Relaxed structures: HfTiO4

One point defect at a time was put into HfTiO4: Ti-on-Hf antisite; Hf-on-Ti antisite. The perfect cell has 24 atoms. Its lattice was held, and the atoms relaxed.

A neutral Ti-on-Hf antisite in HfTiO4 (P-421m), 24-atom cell, relaxed in PBEsol (Quantum ESPRESSO):
24
Lattice="-4.7097 4.7097 0 -4.7097 -4.7097 0 4.7097 0 6.1626" pbc="T T T"
O -3.232 -3.232 1.514
O -1.477 -1.477 1.514
Hf -4.71 0 1.545
O -6.168 -1.458 1.635
Hf 0 0 1.551
O -3.251 1.458 1.635
Ti -2.355 -2.355 3.09
O -3.777 -0.932 3.167
O 0.936 -0.936 3.158
O -5.642 0.932 3.167
O -0.936 0.936 3.158
Ti -2.355 2.355 3.184
O -1.423 -1.423 4.512
O 1.423 1.423 4.512
Ti -4.71 0 4.598
Ti 0 0 4.597
O -3.262 1.447 4.64
O -1.447 3.262 4.64
O -0.901 -3.809 6.078
O -3.809 -0.901 6.078
O 0.929 -0.929 6.08
O -0.929 0.929 6.08
Ti -2.355 2.355 6.15
Hf -2.355 -2.355 6.153

A neutral Hf-on-Ti antisite in HfTiO4 (P-421m), 24-atom cell, relaxed in PBEsol (Quantum ESPRESSO):
24
Lattice="-4.7097 4.7097 0 -4.7097 -4.7097 0 4.7097 0 6.1626" pbc="T T T"
Hf -2.355 2.355 0.029
O -3.272 -3.272 1.518
O -1.438 -1.438 1.518
Hf -4.71 0 1.547
O -6.163 -1.453 1.641
Hf 0 0 1.556
O -3.257 1.453 1.641
Hf -2.355 -2.355 3.112
Ti -2.355 2.355 3.115
O -3.804 -0.906 3.163
O 0.934 -0.934 3.158
O -5.615 0.906 3.163
O -0.934 0.934 3.158
O -3.297 1.413 4.513
O -1.413 3.297 4.513
O -1.386 -1.386 4.648
Ti -4.71 0 4.602
Ti 0 0 4.603
O 1.386 1.386 4.648
O -0.9 -3.81 6.079
O -3.81 -0.9 6.079
O 0.902 -0.902 6.095
O -0.902 0.902 6.095
Hf -2.355 2.355 6.084
